Crystal record: CaFe2Se4 (Fd-3m)

This crystal was modelled from CaMn2Se4 (Fd-3m; itself made from ZnMn2Se4 by substitution) by replacing Mn by Fe.

Method
PBE: plane-wave DFT, gave the structure
MACE-MPA-0: machine-learned potential, relaxed for itself

Computing times, on virtual CPUs of a shared Intel Xeon (Granite Rapids) server
Method | k-points | One run
PBE | 5×5×5 | 2.2 min on 1 CPU
MACE-MPA-0 | n/a | under 1 s on 1 CPU
One run is the wall time to compute the 14-atom cell from scratch, at fixed geometry with those k-points, plus any analysis of its bands, orbitals and charges, which differs between methods.

The density of states is a broadened average over interpolated bands, and can be 20% or more from the value at the Fermi level itself. Bulk CaFe2Se4 was computed with parallel spins. At its relaxed geometry under PBE, the lower of two antiparallel starts ends about 45 meV per magnetic atom lower, so the moment, gap and stability given are not the ground state's.

Structure
Cubic, Fd-3m (No. 227, origin choice 1), with a = 10.758 Å
Ca 8a (0, 0, 0)
Fe 16d (0.1250, 0.1250, 0.6250)
Se 32e (0.1031, 0.1031, 0.3969)

Stability
At 0 K, MACE-MPA-0 finds no imaginary vibration at the zone centre.

Properties
Property | PBE | MACE-MPA-0
Formation energy (eV/atom) | −0.456 | −0.504
Spin moment per atom (μB) | 0.29 | n/a
Volume per atom (Å³) | 22.23 | 22.23
Bulk modulus (GPa) | n/a | 54
Density of states within 0.4 eV of E_F (states/eV per atom) | 0.94 | n/a

It has no band gap in PBE, and the states at the Fermi level are mainly Fe d.